BiInI5Br (P1)

This crystal was derived from BiInI6 (R3; itself made from BiI3 by substitution) by replacing 16.7% of the I by Br in an ordered pattern.

We optimised the atoms and lattice with plane-wave rVV10 in our DFT code. We then ran the hybrid PBE0@PBE (GPAW) and r2SCAN+rVV10 (our DFT code) on the result.

Computing times, on virtual CPUs of a shared Intel Xeon (Granite Rapids) server
Method | k-points | One run
rVV10 (our DFT code) | 5×5×5 | 3.3 min on 4 CPUs
r2SCAN+rVV10 (our DFT code) | 5×5×5 | 2.5 min on 2 CPUs
PBE0@PBE (GPAW) | 3×3×3 | not given
One run is the wall time to compute the 8-atom cell from scratch, at fixed geometry with those k-points, plus any analysis of its bands, orbitals and charges, which differs between methods.

The PBE0@PBE k-mesh misses a band edge, which was reached by a step of 0.08 eV along the rVV10 bands. Spin-orbit coupling is left out of the properties listed below, though the crystal holds Bi and I. The formation energy's elemental references include the Br2 molecule and the I2 molecule. In rVV10, the valence edge lies off the points of symmetry and was only roughly located, which at times puts the hole mass 10% or more off. The geometry comes from the rVV10 functional, which tends to make lattice constants too large, by up to about 3%.

The crystal is triclinic (P1). Its primitive cell in POSCAR format:
BiInI5Br
1.0
3.7488 2.1359 6.759
-3.702 2.1444 6.7307
0.0307 -4.2432 6.7334
In Br I Bi
1 1 5 1
Direct
0.3347 0.3367 0.3317
0.4235 0.7215 0.0997
0.0989 0.4209 0.7457
0.2347 0.9299 0.5721
0.929 0.5844 0.2325
0.5733 0.2322 0.9301
0.7447 0.1053 0.4184
0.6613 0.6692 0.6699

Property | Method and value
Band gap (eV) | rVV10 gives 1.46, PBE0@PBE gives 3.00, r2SCAN+rVV10 gives 1.85
Formation energy (eV/atom) | rVV10 gives −0.869
Volume per atom (Å³) | rVV10 gives 40.08
Harmonic-mean hole mass (m_e) | rVV10 gives 1.17, r2SCAN+rVV10 gives 1.13

In rVV10 the gap is indirect; the valence edge is mainly I p; the conduction edge is mainly I p and In s. Local-orbital LDA in the program SIESTA disagrees on the volume per atom, giving 36.64 Å³.

Its rVV10 energy of mixing from BiInI6 and BiInBr6 in the R3 structure is +4 meV/atom.